Relaxed structures: GeC5

Films of GeC5 with (11-20) faces were cut to different thicknesses. Each has the bulk's composition, and bare surfaces. The in-plane lattice was held at the bulk's, and all atoms relaxed.

GeC5 (P3m1), relaxed in PBEsol (GPAW):
{"group": "P3m1", "cell": {"a": 2.771, "c": 6.904}, "sites": [["C", "1a", 0, 0, 0.7125], ["C", "1b", "1/3", "2/3", 0.4207], ["C", "1b", "1/3", "2/3", 0.6413], ["C", "1c", "2/3", "1/3", 0.1293], ["C", "1c", "2/3", "1/3", 0.3457], ["Ge", "1a", 0, 0, 0.0005]]}

The (11-20) surface of GeC5 (P3m1), 4.1 Å film, relaxed in r2SCAN (VASP):
18
Lattice="6.8907 0 0 0 4.8158 0 0 0 15.7663" pbc="T T F"
Ge 6.858 2.382 6.249
C 5.92 4.139 6.268
C 3.929 0.741 6.747
C 2.544 0.835 6.814
C 4.611 4.23 6.76
C 1.848 2.132 7.104
C 4.591 1.715 7.883
C 6.055 1.678 7.883
C 2.553 3.243 7.883
C 4.053 3.222 7.883
C 1.966 4.643 7.883
Ge 6.882 4.737 7.883
C 1.848 2.132 8.662
C 3.929 0.741 9.02
C 2.544 0.835 8.952
C 4.611 4.23 9.006
Ge 6.858 2.382 9.518
C 5.92 4.139 9.498

The (11-20) surface of GeC5 (P3m1), 4.1 Å film, relaxed in PBEsol (GPAW):
18
Lattice="6.9044 0 0 0 4.7992 0 0 0 15.7663" pbc="T T F"
Ge 6.869 2.356 6.229
C 5.926 4.127 6.269
C 3.942 0.743 6.758
C 2.549 0.834 6.826
C 4.618 4.219 6.772
C 1.848 2.126 7.105
C 4.596 1.712 7.883
C 6.06 1.683 7.883
C 2.558 3.233 7.883
C 4.06 3.21 7.883
C 1.984 4.631 7.883
Ge 0.004 4.713 7.883
C 1.848 2.126 8.661
C 2.549 0.834 8.941
C 3.942 0.743 9.009
C 4.618 4.219 8.994
Ge 6.869 2.356 9.537
C 5.926 4.127 9.498

The (11-20) surface of GeC5 (P3m1), 5.5 Å film, relaxed in r2SCAN (VASP):
24
Lattice="6.8907 0 0 0 4.8158 0 0 0 17.1494" pbc="T T F"
Ge 0.297 1.305 5.543
C 5.914 2.625 6.072
C 4.593 2.176 6.343
C 5.969 4.105 6.277
C 3.797 3.3 6.542
C 4.581 4.467 6.473
C 3.989 0.893 6.6
C 1.768 1.953 6.814
C 2.423 3.231 6.809
C 2.591 0.824 6.939
C 1.86 4.437 7.15
Ge 0.116 4.396 8.04
Ge 0.116 1.988 9.11
C 1.86 2.029 10
C 2.591 3.231 10.211
C 2.423 0.823 10.34
C 1.768 4.361 10.336
C 3.989 3.301 10.549
C 3.797 0.892 10.607
C 4.581 2.059 10.676
C 4.593 4.584 10.806
C 5.969 1.697 10.873
C 5.914 0.217 11.077
Ge 0.297 3.713 11.607

The (11-20) surface of GeC5 (P3m1), 5.5 Å film, relaxed in PBEsol (GPAW):
24
Lattice="6.9044 0 0 0 4.7992 0 0 0 17.1494" pbc="T T F"
Ge 0.273 1.244 5.661
C 5.925 2.622 6.097
C 5.983 4.107 6.292
C 4.602 2.176 6.356
C 3.801 3.299 6.546
C 4.594 4.462 6.484
C 3.995 0.9 6.624
C 2.427 3.223 6.83
C 1.771 1.946 6.856
C 2.605 0.823 6.974
C 1.872 4.426 7.193
Ge 0.126 4.366 8.104
Ge 0.126 1.966 9.046
C 1.872 2.027 9.957
C 2.605 3.223 10.175
C 2.427 0.824 10.319
C 1.771 4.346 10.293
C 3.995 3.3 10.525
C 3.801 0.899 10.603
C 4.594 2.062 10.665
C 4.602 4.576 10.793
C 5.983 1.707 10.857
C 5.925 0.223 11.052
Ge 0.273 3.644 11.489

The (11-20) surface of GeC5 (P3m1), 6.9 Å film, relaxed in r2SCAN (VASP):
30
Lattice="6.8907 0 0 0 4.8158 0 0 0 18.5325" pbc="T T F"
Ge 0.004 2.291 5.909
C 5.808 3.977 6.315
C 4.558 4.185 6.848
C 3.931 0.745 6.919
C 2.551 0.915 6.911
C 1.905 2.22 6.907
C 6.09 1.722 7.721
Ge 6.865 4.812 7.683
C 4.607 1.709 7.851
C 2.473 3.195 7.898
C 4.006 3.212 7.919
C 1.933 4.718 7.89
C 2.449 0.756 9.266
C 4.021 0.793 9.266
Ge 0.016 2.414 9.266
C 1.96 2.358 9.266
C 4.559 4.046 9.266
C 6.059 4.101 9.266
C 2.473 3.195 10.635
C 4.006 3.212 10.613
C 1.933 4.718 10.642
C 4.607 1.709 10.681
C 6.09 1.722 10.812
Ge 6.865 4.812 10.849
C 3.931 0.745 11.614
C 2.551 0.915 11.621
C 1.905 2.22 11.626
C 4.558 4.185 11.684
C 5.808 3.977 12.217
Ge 0.004 2.291 12.624

The (11-20) surface of GeC5 (P3m1), 6.9 Å film, relaxed in PBEsol (GPAW):
30
Lattice="6.9044 0 0 0 4.7992 0 0 0 18.5325" pbc="T T F"
Ge 0.009 2.276 5.912
C 5.806 3.957 6.308
C 3.939 0.741 6.929
C 2.554 0.912 6.925
C 1.91 2.213 6.925
C 4.56 4.167 6.859
C 6.087 1.724 7.718
Ge 6.889 4.79 7.679
C 4.609 1.703 7.867
C 2.48 3.188 7.915
C 4.015 3.202 7.931
C 1.953 4.704 7.91
C 2.46 0.756 9.266
C 4.034 0.795 9.266
Ge 0.029 2.403 9.266
C 1.982 2.351 9.266
C 4.562 4.034 9.266
C 6.055 4.093 9.266
C 2.48 3.188 10.618
C 4.015 3.202 10.601
C 1.953 4.704 10.622
C 4.609 1.703 10.665
C 6.087 1.724 10.814
Ge 6.889 4.79 10.853
C 3.939 0.741 11.603
C 2.554 0.912 11.607
C 1.91 2.213 11.608
C 4.56 4.167 11.674
C 5.806 3.957 12.225
Ge 0.009 2.276 12.621

The (11-20) surface of GeC5 (P3m1), 8.3 Å film, relaxed in r2SCAN (VASP):
36
Lattice="6.8907 0 0 0 4.8158 0 0 0 19.9157" pbc="T T F"
Ge 0.767 2.445 5.427
C 5.827 3.342 6.697
C 1.991 2.217 6.843
C 3.96 0.604 6.876
C 2.595 0.818 6.958
C 4.563 3.97 6.952
Ge 6.785 0.172 7.552
C 5.913 1.988 7.563
C 4.48 1.672 7.925
C 1.864 4.732 7.905
C 2.369 3.175 8.004
C 3.886 3.172 7.998
Ge 6.838 2.561 9.174
C 6.012 4.261 9.212
C 2.401 0.834 9.317
C 3.974 0.852 9.3
C 1.905 2.434 9.323
C 4.498 4.093 9.335
C 1.905 0.027 10.592
C 4.498 1.685 10.581
C 2.401 3.242 10.598
C 3.974 3.26 10.616
Ge 6.838 0.153 10.742
C 6.012 1.853 10.703
C 2.369 0.767 11.912
C 3.886 0.764 11.918
C 1.864 2.324 12.011
C 4.48 4.079 11.991
Ge 6.785 2.58 12.363
C 5.913 4.396 12.353
C 4.563 1.562 12.963
C 3.96 3.012 13.039
C 2.595 3.226 12.958
C 1.991 4.625 13.073
C 5.827 0.934 13.219
Ge 0.767 0.037 14.488

The (11-20) surface of GeC5 (P3m1), 8.3 Å film, relaxed in PBEsol (GPAW):
36
Lattice="6.9044 0 0 0 4.7992 0 0 0 19.9157" pbc="T T F"
Ge 0.679 2.401 5.49
C 5.837 3.318 6.709
C 3.973 0.603 6.905
C 1.986 2.208 6.881
C 2.6 0.824 6.976
C 4.575 3.968 6.965
Ge 6.814 0.184 7.553
C 5.909 1.994 7.56
C 4.488 1.669 7.936
C 1.888 4.717 7.932
C 2.385 3.172 8.018
C 3.9 3.167 8.012
Ge 6.871 2.549 9.17
C 6.014 4.252 9.209
C 2.417 0.826 9.314
C 3.991 0.847 9.301
C 1.933 2.42 9.329
C 4.508 4.075 9.334
C 1.933 0.02 10.586
C 4.508 1.675 10.582
C 2.417 3.225 10.602
C 3.991 3.247 10.614
Ge 6.871 0.149 10.746
C 6.014 1.853 10.706
C 2.385 0.772 11.898
C 3.9 0.768 11.904
C 1.888 2.318 11.984
C 4.488 4.068 11.98
Ge 6.814 2.583 12.363
C 5.909 4.394 12.356
C 2.6 3.224 12.94
C 4.575 1.569 12.951
C 3.973 3.002 13.01
C 1.986 4.607 13.035
C 5.837 0.918 13.206
Ge 0.679 0.001 14.425
